Magnetic moments of Cr8Mn15B6 (Fm-3m)

The starting structure is that of Mn23C6 (Fm-3m), with the Mn on one of its sites replaced by Cr, and C replaced by B.

Method
VASP relaxed the atoms and the lattice in PBE, with PBE PAW potentials (B, Cr_pv, Mn_pv), a 520 eV cutoff, Gaussian smearing of 0.1 eV and 4×4×4 k-points along the computed cell's own vectors. The spins are collinear and spin–orbit coupling is left out, so no moment has an orbital part. An atom's moment is the part within a sphere round it, so the atoms' moments needn't add up to the cell's. In a test, such moments on V to Ni lay typically 0.2 to 0.4 μB from measured ordered moments. In a test, a search of spin orders like the one below ended with antiparallel spins for three in four known antiferromagnets, and with parallel ones for seven in eight ferromagnets.

Computing times, on virtual CPUs of a shared Intel Xeon server
Method | k-points | Work | Runs | Total CPU time
PBE (VASP) | 4×4×4 | 1 cell of 29 atoms, relaxed | 5 | 12 h
A total includes any relaxation, mostly from another method's geometry, and further runs for band edges, spin states, other properties or references, whose cells and meshes can differ.

The PBE formation energy is against the pure elements, each relaxed by the same method, and has no fitted corrections. In a test on known compounds, such values lay typically 0.05 eV per atom from measured enthalpies, and over 0.18 in one case of ten. It doesn't show whether the crystal is stable against other compounds.

Structure
The crystal is cubic (Fm-3m). Its 29-atom cell in fractional coordinates:
a, b, c = 7.452, 7.452, 7.452 Å; α, β, γ = 60°, 60°, 60°
B 0.7718 0.2282 0.7718
B 0.7718 0.2282 0.2282
B 0.2282 0.7718 0.7718
B 0.2282 0.2282 0.7718
B 0.7718 0.7718 0.2282
B 0.2282 0.7718 0.2282
Cr 0.8781 0.8781 0.8781
Cr 0.6344 0.1219 0.1219
Cr 0.1219 0.6344 0.1219
Cr 0.1219 0.1219 0.6344
Cr 0.8781 0.3656 0.8781
Cr 0.8781 0.8781 0.3656
Cr 0.3656 0.8781 0.8781
Cr 0.1219 0.1219 0.1219
Mn 0.5 0.5 0.5
Mn 0.75 0.75 0.75
Mn 0.25 0.25 0.25
Mn 0.5 0.8418 0.5
Mn 0.8418 0.5 0.5
Mn 0.5 0.8418 0.1582
Mn 0.1582 0.5 0.8418
Mn 0.8418 0.5 0.1582
Mn 0.5 0.5 0.8418
Mn 0.1582 0.8418 0.5
Mn 0.5 0.1582 0.8418
Mn 0.5 0.5 0.1582
Mn 0.8418 0.1582 0.5
Mn 0.1582 0.5 0.5
Mn 0.5 0.1582 0.5

Spin moments in μB, in the same order of atoms:
PBE: −0.02 −0.02 −0.02 −0.02 −0.02 −0.02 0.27 0.27 0.27 0.27 0.27 0.27 0.27 0.27 −2.50 −0.47 −0.47 0.26 0.26 0.26 0.26 0.26 0.26 0.26 0.26 0.26 0.26 0.26 0.26

Results
Property | Method and value
Net spin moment of the 29-atom cell | PBE gives 1.75 μB
Formation energy | PBE gives −0.160 eV/atom
Volume | PBE gives 10.09 Å³ per atom

In PBE the state given has antiparallel spins that don't cancel, and no gap or one of under 0.1 eV. Its spins started with sizes of 3 μB on Cr and 4 μB on Mn. The crystal was first relaxed from a start with parallel spins, and two other patterns of signs were then tried at that geometry. The first state is the one given. The nearest other had antiparallel spins that don't cancel, with a net moment of 1.71 μB for this cell, and lay within 1 meV per atom of Mn of it, above or below. So small a difference leaves the true order open. The relaxation kept the symmetry of the atoms and their starting spins. Any distortions of under 0.02 Å were then averaged out.